Relaxed structures: Ti2SiGe

In Ti2SiGe, every Ti atom was replaced by Mo, Ta or W. Each began in the structure of Ti2SiGe, and the atoms and the lattice relaxed within its symmetry.

Ti2SiGe (Cmmm), relaxed in r2SCAN (VASP):
{"group": "Cmmm", "cell": {"a": 3.661, "b": 4.398, "c": 7.559}, "sites": [["Ge", "2d", 0, 0, 0.5], ["Si", "2a", 0, 0, 0], ["Ti", "4l", 0, 0.5, 0.2411]]}

Ti2SiGe (Cmmm), relaxed in OFR2 (VASP):
{"group": "Cmmm", "cell": {"a": 3.647, "b": 4.38, "c": 7.524}, "sites": [["Ge", "2d", 0, 0, 0.5], ["Si", "2a", 0, 0, 0], ["Ti", "4l", 0, 0.5, 0.2414]]}

Mo2SiGe (Cmmm), unstable to distortion according to a learned potential, relaxed in PBEsol (VASP):
{"group": "Cmmm", "cell": {"a": 3.255, "b": 4.604, "c": 7.842}, "sites": [["Ge", "2d", 0, 0, 0.5], ["Mo", "4l", 0, 0.5, 0.2415], ["Si", "2a", 0, 0, 0]]}

Mo2SiGe (Cmmm), unstable to distortion according to a learned potential, relaxed in OFR2 (VASP):
{"group": "Cmmm", "cell": {"a": 3.276, "b": 4.611, "c": 7.809}, "sites": [["Ge", "2d", 0, 0, 0.5], ["Mo", "4l", 0, 0.5, 0.2411], ["Si", "2a", 0, 0, 0]]}

Ta2SiGe (Cmmm), unstable to distortion according to a learned potential, relaxed in PBEsol (VASP):
{"group": "Cmmm", "cell": {"a": 3.56, "b": 4.714, "c": 7.598}, "sites": [["Ge", "2d", 0, 0, 0.5], ["Si", "2a", 0, 0, 0], ["Ta", "4l", 0, 0.5, 0.2414]]}

Ta2SiGe (Cmmm), unstable to distortion according to a learned potential, relaxed in OFR2 (VASP):
{"group": "Cmmm", "cell": {"a": 3.566, "b": 4.741, "c": 7.578}, "sites": [["Ge", "2d", 0, 0, 0.5], ["Si", "2a", 0, 0, 0], ["Ta", "4l", 0, 0.5, 0.2409]]}

W2SiGe (Cmmm), unstable to distortion according to a learned potential, relaxed in r2SCAN (VASP):
{"group": "Cmmm", "cell": {"a": 3.269, "b": 4.589, "c": 7.961}, "sites": [["Ge", "2d", 0, 0, 0.5], ["Si", "2a", 0, 0, 0], ["W", "4l", 0, 0.5, 0.2413]]}

W2SiGe (Cmmm), unstable to distortion according to a learned potential, relaxed in PBEsol (VASP):
{"group": "Cmmm", "cell": {"a": 3.24, "b": 4.581, "c": 7.987}, "sites": [["Ge", "2d", 0, 0, 0.5], ["Si", "2a", 0, 0, 0], ["W", "4l", 0, 0.5, 0.2416]]}

W2SiGe (Cmmm), unstable to distortion according to a learned potential, relaxed in OFR2 (VASP):
{"group": "Cmmm", "cell": {"a": 3.251, "b": 4.58, "c": 7.964}, "sites": [["Ge", "2d", 0, 0, 0.5], ["Si", "2a", 0, 0, 0], ["W", "4l", 0, 0.5, 0.2414]]}

Mo2SiGe (Cmmm), held on the lattice of Ti2SiGe, relaxed in r2SCAN (VASP):
{"group": "Cmmm", "cell": {"a": 3.662, "b": 4.398, "c": 7.559}, "sites": [["Ge", "2d", 0, 0, 0.5], ["Mo", "4l", 0, 0.5, 0.2344], ["Si", "2a", 0, 0, 0]]}

Mo2SiGe (Cmmm), held on the lattice of Ti2SiGe, relaxed in PBEsol (VASP):
{"group": "Cmmm", "cell": {"a": 3.641, "b": 4.318, "c": 7.542}, "sites": [["Ge", "2d", 0, 0, 0.5], ["Mo", "4l", 0, 0.5, 0.236], ["Si", "2a", 0, 0, 0]]}

Mo2SiGe (Cmmm), held on the lattice of Ti2SiGe, relaxed in OFR2 (VASP):
{"group": "Cmmm", "cell": {"a": 3.647, "b": 4.38, "c": 7.524}, "sites": [["Ge", "2d", 0, 0, 0.5], ["Mo", "4l", 0, 0.5, 0.2349], ["Si", "2a", 0, 0, 0]]}
